PtTi3GeSi3 (Pm)

PtTi3GeSi3 was derived from PtNi3GeSi3 (Pm; itself made from NiSi by substitution) by replacing Ni by Ti.

Method
The DFT code relaxed the cell in PBE, with the DFT code's soft PAW datasets, plane waves to 420 eV, Gaussian smearing of 0.1 eV. That geometry also served for r2SCAN. A copy was also relaxed with the machine-learned potential PET-OMat-S.

Computing times, on virtual CPUs of a shared Intel Xeon (Granite Rapids) server
Method | k-points | One run
PBE | 7×10×6 | 2.4 min on 2 CPUs
r2SCAN | 7×10×6 | 6.4 min on 1 CPU
PET-OMat-S | n/a | under 1 s on 1 CPU
One run is the wall time to compute the 8-atom cell from scratch, at fixed geometry with those k-points, plus any analysis of its bands, orbitals and charges, which differs between methods.

The cell's proportions changed by 24% as it relaxed. The density of states is a broadened average over interpolated bands, and can be 20% or more from the value at the Fermi level itself.

Properties
Method | Formation energy (eV/atom) | Volume per atom (Å³) | Bulk modulus (GPa) | Density of states at E_F (states/eV per atom)
PBE | −0.448 | 16.09 | n/a | 0.69
PET-OMat-S | −0.468 | 16.17 | 124 | n/a
r2SCAN | n/a | n/a | n/a | 0.57

It has no band gap in PBE, and the states at the Fermi level are mainly Ti d.

Stability
At 0 K, PET-OMat-S finds no imaginary vibration in a supercell of 16 atoms.

Structure
The crystal is monoclinic (Pm). Its primitive cell in POSCAR format:
PtTi3GeSi3
1.0
5.8767 0 -0.0134
0 3.2377 0
-0.0154 0 6.7634
Si Ti Ge Pt
3 3 1 1
Direct
0.8385 0.5 0.5442
0.1758 0 0.4454
0.6585 0 0.0635
0.5221 0 0.681
0.9869 0 0.8212
0.9914 0.5 0.1864
0.3282 0.5 0.9426
0.4987 0.5 0.3157